Computed properties of LuSc2N3 (Immm)

The starting structure is that of ScN (Fm-3m), with 1/3 of the Sc replaced by Lu in one ordered arrangement.

PBE: plane-wave DFT (VASP), gave the structure
HSE06: hybrid DFT (VASP), at the PBE geometry
MACE-MPA-0: machine-learned potential, relaxed for itself
r2SCAN: meta-GGA DFT (VASP), relaxed for itself

Computing times, on virtual CPUs of a shared server
Method | k-points | One run
PBE (VASP) | 8×8×8 | 2.5 min on 1 CPU
r2SCAN (VASP) | 8×8×8 | 2.6 min on 2 CPUs
HSE06 (VASP) | 4×4×4 | 8.3 min on 8 CPUs
MACE-MPA-0 | n/a | 1 s on 1 CPU
One run is the wall time to compute the 6-atom cell from scratch, at fixed geometry with those k-points, plus any analysis of its bands, orbitals and charges, which differs between methods.

Property | Method and value
Band gap (eV) | PBE gives 0.00, HSE06 gives 0.87, r2SCAN gives 0.25
Formation energy (eV/atom) | PBE gives −1.847, MACE-MPA-0 gives −1.937
Volume per atom (Å³) | PBE gives 12.22, MACE-MPA-0 gives 12.18, r2SCAN gives 12.12
Bulk modulus (GPa) | PBE gives 188, MACE-MPA-0 gives 193
Shear modulus (GPa) | PBE gives 148, MACE-MPA-0 gives 159
Debye temperature from elasticity (K) | PBE gives 658, MACE-MPA-0 gives 680
Highest TO phonon at Γ (cm⁻¹) | PBE gives 544, MACE-MPA-0 gives 552, r2SCAN gives 567

It has no band gap in PBE.

At 0 K, PBE finds no imaginary vibration at the zone centre.

data_LuSc2N3
_symmetry_space_group_name_H-M 'Immm'
_symmetry_Int_Tables_number 71
_cell_length_a 3.254
_cell_length_b 4.614
_cell_length_c 9.766
_cell_angle_alpha 90
_cell_angle_beta 90
_cell_angle_gamma 90
loop_
_atom_site_label
_atom_site_fract_x
_atom_site_fract_y
_atom_site_fract_z
N1 0.5 0 0
N2 0 0.5 0.1722
Sc1 0 0 0.1678
Lu1 0 0 0.5

Lu has 6 N at 2.31 to 2.34 Å; Sc has 6 N at 2.26 to 2.31 Å.